Li2VF6 (P42/mnm)

The starting structure is Materials Project mp-753861.

VASP relaxed the atoms and the lattice in PBE+U, with PBE PAW potentials (Li_sv, F, V_pv), a 520 eV cutoff, Gaussian smearing of 0.05 eV, U = 3.25 eV on V d and 5×5×3 k-points along the computed cell's own vectors. r2SCAN was run once at that geometry, with no U, from the same starting spins. The spins are collinear and spin–orbit coupling is left out, so no moment has an orbital part. An atom's moment is the part within a sphere round it, so the atoms' moments needn't add up to the cell's. In a test, such moments on V to Ni lay typically 0.2 to 0.4 μB from measured ordered moments. In a test, a search of spin orders like the one below ended with antiparallel spins for three in four known antiferromagnets, and with parallel ones for seven in eight ferromagnets.

Computing times, on virtual CPUs of a shared Intel Xeon server
Method | k-points | Work | Runs | Total CPU time
PBE+U (VASP) | 5×5×3 | 1 cell of 18 atoms, relaxed | 4 | 24 min
r2SCAN (VASP) | 5×5×3 | 1 cell of 18 atoms, fixed geometry | 1 | 34 min
A total includes any relaxation, mostly from another method's geometry, and further runs for band edges, spin states, other properties or references, whose cells and meshes can differ.

The PBE+U formation energy is against the pure elements, each relaxed by the same method but with no U on V. It includes the fitted corrections of Wang et al. (2021) that the Materials Project uses: −0.462 eV for each F and −1.700 eV for each V. In a test on known compounds, such values lay typically 0.05 eV per atom from measured enthalpies, and over 0.18 in one case of ten. It doesn't show whether the crystal is stable against other compounds.

Property | Method and value
Net spin moment of the 18-atom cell | PBE+U gives 2.00 μB, r2SCAN gives 2.00 μB
Formation energy | PBE+U gives −3.171 eV/atom
Volume | PBE+U gives 11.03 Å³ per atom

In PBE+U the state given has parallel spins, and a gap at the computed k-points. Its spins started with sizes of 3 μB on V. The crystal was first relaxed from a start with parallel spins, and one other pattern of signs was then tried at that geometry. The first state is the one given. The other had antiparallel spins that cancel, and lay within 1 meV per atom of V of it, above or below. So small a difference leaves the true order open. The relaxation kept the symmetry of the atoms and their starting spins. Any distortions of under 0.02 Å were then averaged out.

The crystal is tetragonal, P42/mnm (No. 136), with a = 4.667 Å, c = 9.115 Å. These and the sites are of the conventional cell, and the computed one has 18 atoms.

Element | Site | Position | Spin moment in PBE+U (μB) | Spin moment in r2SCAN (μB)
Li | 4e | 0, 0, 0.3318 | 0.00 | 0.00
F | 8j | 0.3060, 0.3060, 0.3457 | 0.00 | 0.01
F | 4f | 0.2808, 0.2808, 0 | −0.02 | −0.03
V | 2a | 0, 0, 0 | 0.99 | 0.97

The measured lattice constant a is 4.5999 Å (Nakhal et al., 2013), while PBE+U gives 4.667 Å. The measured lattice constant c is 8.9664 Å (Nakhal et al., 2013), while PBE+U gives 9.115 Å.